Ca5Ga2As4 (Cmce)

This crystal was modelled from Ca5Ga2N4 (Cmce) by replacing N by As.

Method
r2SCAN: meta-GGA DFT (VASP), gave the structure
PBEsol: plane-wave DFT (VASP), relaxed for itself
PET-OMat-S: machine-learned potential, relaxed for itself

Computing times, on virtual CPUs of a shared Intel Xeon server
Method | k-points | One run
r2SCAN (VASP) | 6×6×2 | 7.1 min on 16 CPUs
PBEsol (VASP) | 6×6×2 | 3.2 min on 16 CPUs
MS0 (VASP) | 6×6×2 | 9.1 min on 16 CPUs
HSE06 (VASP) | 6×6×2 | 2.5 h on 16 CPUs
PET-OMat-S | n/a | under 1 s on 1 CPU
One run is the wall time to compute the 22-atom cell from scratch, at fixed geometry with those k-points, plus any analysis of its bands, orbitals and charges, which differs between methods. HSE06 (VASP) takes its exact exchange from every second k-point along each axis.

The density of states is a broadened average over interpolated bands, and can be 20% or more from the value at the Fermi level itself.

Structure
{"space_group": "Cmce (No. 64)", "abc_angstrom": [5.748, 13.43, 16.775], "angles": [90, 90, 90], "sites": [["As", "8f", 0, 0.4223, 0.3424], ["As", "8f", 0, 0.1948, 0.0823], ["Ca", "4a", 0, 0, 0], ["Ca", "8f", 0, 0.3842, 0.1744], ["Ca", "8f", 0, 0.2283, 0.4136], ["Ga", "8f", 0, 0.1011, 0.2148]]}

Properties
Method | Formation energy (eV/atom) | Volume per atom (Å³) | Density of states within 0.4 eV of E_F (states/eV per atom)
r2SCAN | −0.980 | 29.43 | 0.12
PBEsol | −0.812 | 28.32 | 0.17
PET-OMat-S | −0.833 | 29.92 | n/a

It has no band gap in r2SCAN. r2SCAN-L in the program VASP has no result, as it failed a test of convergence.

Stability
At 0 K, PET-OMat-S finds it unstable, with imaginary vibration at the zone centre (down to 36i cm⁻¹).